Relaxed structures: LuAl3O6

A uniaxial stress strained LuAl3O6 along [1-100]. Positive strain is tensile. The atoms and the rest of the lattice relaxed, so that the only stress is the imposed one.

LuAl3O6 (R3), relaxed in PBE:
{"group": "R3", "cell": {"a": 5.04, "c": 13.392}, "sites": [["Al", "3a", 0, 0, 0.1446], ["Al", "3a", 0, 0, 0.3496], ["Al", "3a", 0, 0, 0.6525], ["Lu", "3a", 0, 0, 0.873], ["O", "9b", 0.0086, 0.3567, 0.41], ["O", "9b", 0.0219, 0.6052, 0.9168]]}

LuAl3O6 (R3), -1.6% uniaxial strain along [1-100], relaxed in PBE:
10
Lattice="-1.4239 2.5237 -4.4677 2.8712 -0.0136 -4.4829 -1.4235 -2.5503 -4.4829" pbc="T T T"
Lu 0.032 -0.019 -11.723
Al 0.009 -0.019 -8.771
O -1.149 -1.143 -7.838
O 1.537 -0.5 -7.84
O -0.338 1.563 -7.835
O 0.043 -1.809 -5.504
O -1.52 0.839 -5.508
O 1.5 0.907 -5.51
Al 0.014 -0.013 -4.694
Al -0.008 -0.006 -1.943

LuAl3O6 (R3), -0.8% uniaxial strain along [1-100], relaxed in PBE:
10
Lattice="-1.4392 2.5219 -4.4654 2.8906 -0.0066 -4.4731 -1.4391 -2.535 -4.4728" pbc="T T T"
Lu 0.016 -0.009 -11.706
Al 0.005 -0.009 -8.754
O -1.167 -1.124 -7.825
O 1.544 -0.487 -7.826
O -0.351 1.572 -7.823
O 0.04 -1.792 -5.497
O -1.538 0.847 -5.499
O 1.51 0.914 -5.5
Al 0.007 -0.006 -4.688
Al -0.004 -0.003 -1.94

LuAl3O6 (R3), +0.8% uniaxial strain along [1-100], relaxed in PBE:
10
Lattice="-1.4711 2.5178 -4.4631 2.9286 0.0063 -4.455 -1.471 -2.5051 -4.4559" pbc="T T T"
Lu -0.017 0.008 -11.677
Al -0.005 0.009 -8.724
O -1.207 -1.087 -7.803
O 1.556 -0.464 -7.801
O -0.377 1.588 -7.804
O 0.034 -1.759 -5.485
O -1.575 0.864 -5.482
O 1.528 0.927 -5.482
Al -0.007 0.006 -4.676
Al 0.004 0.003 -1.934

LuAl3O6 (R3), +1.6% uniaxial strain along [1-100], relaxed in PBE:
10
Lattice="-1.4878 2.5156 -4.4628 2.9469 0.0123 -4.4463 -1.4874 -2.4904 -4.4487" pbc="T T T"
Lu -0.036 0.016 -11.665
Al -0.011 0.017 -8.711
O -1.228 -1.069 -7.794
O 1.561 -0.453 -7.79
O -0.391 1.595 -7.797
O 0.03 -1.743 -5.482
O -1.595 0.872 -5.475
O 1.536 0.934 -5.474
Al -0.016 0.011 -4.671
Al 0.008 0.007 -1.93

LuAl3O6 (R3), +1.6% uniaxial strain along [1-100], other dimensions held, relaxed in PBE:
10
Lattice="-1.4782 2.52 -4.4638 2.9563 0 -4.4638 -1.4782 -2.52 -4.4638" pbc="T T T"
Lu -0.007 -0.012 -11.689
Al 0.004 -0.004 -8.731
O -1.215 -1.101 -7.818
O 1.579 -0.481 -7.815
O -0.369 1.585 -7.815
O 0.04 -1.771 -5.498
O -1.583 0.86 -5.488
O 1.548 0.924 -5.488
Al -0.004 -0.002 -4.681
Al 0.008 0.001 -1.934
